Relaxed structures: LaScO3

Hydrostatic pressure was applied to LaScO3. The atoms and the lattice relaxed at each pressure.

LaScO3 (P3m1), at 2 GPa, relaxed in r2SCAN (VASP):
{"group": "P3m1", "cell": {"a": 3.685, "c": 5.809}, "sites": [["La", "1b", "1/3", "2/3", 0.7859], ["O", "1a", 0, 0, 0.6193], ["O", "1b", "1/3", "2/3", 0.3149], ["O", "1c", "2/3", "1/3", 0.0047], ["Sc", "1a", 0, 0, 0.2753]]}

LaScO3 (P3m1), at 2 GPa, relaxed in PBE (VASP):
{"group": "P3m1", "cell": {"a": 3.698, "c": 5.87}, "sites": [["La", "1b", "1/3", "2/3", 0.7882], ["O", "1a", 0, 0, 0.6192], ["O", "1b", "1/3", "2/3", 0.3133], ["O", "1c", "2/3", "1/3", 0.0002], ["Sc", "1a", 0, 0, 0.279]]}

LaScO3 (P3m1), at 2 GPa, relaxed in PBEsol (Quantum ESPRESSO):
{"group": "P3m1", "cell": {"a": 3.668, "c": 5.73}, "sites": [["La", "1b", "1/3", "2/3", 0.7868], ["O", "1a", 0, 0, 0.6194], ["O", "1b", "1/3", "2/3", 0.314], ["O", "1c", "2/3", "1/3", 0.0047], ["Sc", "1a", 0, 0, 0.275]]}

LaScO3 (P3m1), at 4 GPa, relaxed in PBE (VASP):
{"group": "P3m1", "cell": {"a": 3.687, "c": 5.81}, "sites": [["La", "1b", "1/3", "2/3", 0.7871], ["O", "1a", 0, 0, 0.6196], ["O", "1b", "1/3", "2/3", 0.314], ["O", "1c", "2/3", "1/3", 0.003], ["Sc", "1a", 0, 0, 0.2763]]}

LaScO3 (P3m1), at 8 GPa, relaxed in PBE (VASP):
{"group": "P3m1", "cell": {"a": 3.666, "c": 5.708}, "sites": [["La", "1b", "1/3", "2/3", 0.7857], ["O", "1a", 0, 0, 0.6203], ["O", "1b", "1/3", "2/3", 0.3148], ["O", "1c", "2/3", "1/3", 0.0072], ["Sc", "1a", 0, 0, 0.2721]]}
